Crystal record: MgMnSn (P4/nmm)

The starting structure is a calculated one from the Alexandria database (agm002285857).

Method
PBEsol: plane-wave DFT (VASP), gave the structure
r2SCAN: meta-GGA DFT (VASP), at the PBEsol geometry

Computing times, on virtual CPUs of a shared AMD EPYC server
Method | k-points | One run
PBEsol (VASP) | 10×10×6 | 2.7 min on 4 CPUs
r2SCAN (VASP) | 10×10×6 | 10 min on 2 CPUs
v2-sregTM (VASP) | 10×10×6 | 11 min on 2 CPUs
One run is the wall time to compute the 6-atom cell from scratch, at fixed geometry with those k-points, plus any analysis of its bands, orbitals and charges, which differs between methods.

The formation energy's elemental references include antiferromagnetic fcc Mn. The density of states is a broadened average over interpolated bands, and can be 20% or more from the value at the Fermi level itself. The spins were started parallel.

Structure
Tetragonal, P4/nmm (No. 129, origin choice 1), with a = 4.092 Å, c = 6.687 Å
Mg 2c (1/2, 0, 0.306)
Mn 2a (0, 0, 0)
Sn 2c (0, 1/2, 0.255)

Stability
In PBEsol an antiparallel order lies 46 meV per Mn atom lower.

Properties
Formation energy (eV/atom): PBEsol gives −0.028
Spin moment per atom (μB): PBEsol gives 0.76, r2SCAN gives 1.13
Volume per atom (Å³): PBEsol gives 18.66
Density of states within 0.4 eV of E_F (states/eV per atom): PBEsol gives 0.65, r2SCAN gives 0.47

It has no band gap in PBEsol, and the states at the Fermi level are mainly Mn d.